Crystal record: In3GaAl4As8 (Pm)

The starting structure is that of InAs (F-43m), with 1/2 of the In replaced by Al and 1/8 of the In replaced by Ga in one ordered arrangement.

Method
We optimised the atoms and lattice with plane-wave HSE06 in our DFT code, keeping the symmetry. For comparison we relaxed it with the machine-learned potential PET-MAD-S 1.6 and PBEsol (our DFT code).

Computing times, on virtual CPUs of a shared AMD EPYC server
Method | k-points | One run
HSE06 (our DFT code) | 3×6×2 | 82 s on 4 CPUs
HSE06 (VASP) | 2×3×1 | not given
PBEsol (our DFT code) | 3×6×2 | 66 s on 1 CPU
r2SCAN (our DFT code) | 3×6×2 | 2.1 min on 1 CPU
r2SCAN+SOC (our DFT code) | 3×6×2 | 99 s on 4 CPUs
TASK (VASP) | 3×6×2 | not given
DD-r2SCANH (VASP) | 2×3×1 | not given
PET-MAD-S 1.6 | n/a | under 1 s on 1 CPU
One run is the wall time to compute the 16-atom cell from scratch, at fixed geometry with those k-points, plus any analysis of its bands, orbitals and charges, which differs between methods. One run of DD-r2SCANH (VASP) leaves out the run for its permittivity. Semilocal runs correct the energies, forces and stresses of HSE06 (VASP) for a coarse k-mesh, and a single run's time leaves them out.

The hardness isn't simulated, but is estimated as 0.151 times the shear modulus, by Teter's empirical rule. In tests on known covalent crystals, that was typically within 20% of the measured hardness, and at times 50% off. It leaves out the hardening of real samples by alloying, dopants and other defects.

Structure
The crystal is monoclinic (Pm). Its primitive cell in extended XYZ format, in Å:
16
Lattice="-8.2525 0 -0.0019 0 4.1259 0 4.1235 0 -11.6788" pbc="T T T"
Al -0.047 2.063 -7.352
Al -2.068 0 -10.224
Al -4.08 2.063 -7.352
Al 0.039 2.063 -1.406
Ga -4.175 2.063 -1.41
As -8.152 0 -0.036
As 2.064 2.063 -8.625
As -0.044 0 -5.99
As -2.064 2.063 -2.718
As -4.222 0 -0.025
As -2.063 2.063 -8.819
As -4.082 0 -5.99
As -6.197 2.063 -2.836
In 2.064 0 -10.218
In -2.064 0 -4.327
In -6.189 0 -4.44

Stability
At 0 K, PBEsol finds no imaginary vibration at the zone centre.

Properties
Property | HSE06 | PET-MAD-S 1.6 | PBEsol
Formation energy (eV/atom) | −0.490 | −0.491 | −0.316
Bulk modulus (GPa) | n/a | 62 | 65
Vickers hardness estimate (GPa) | n/a | 5.1 | 5.2
Shear modulus (GPa) | n/a | 34 | 34

The tight-binding model GFN1-xTB has no result, as it failed a test of convergence.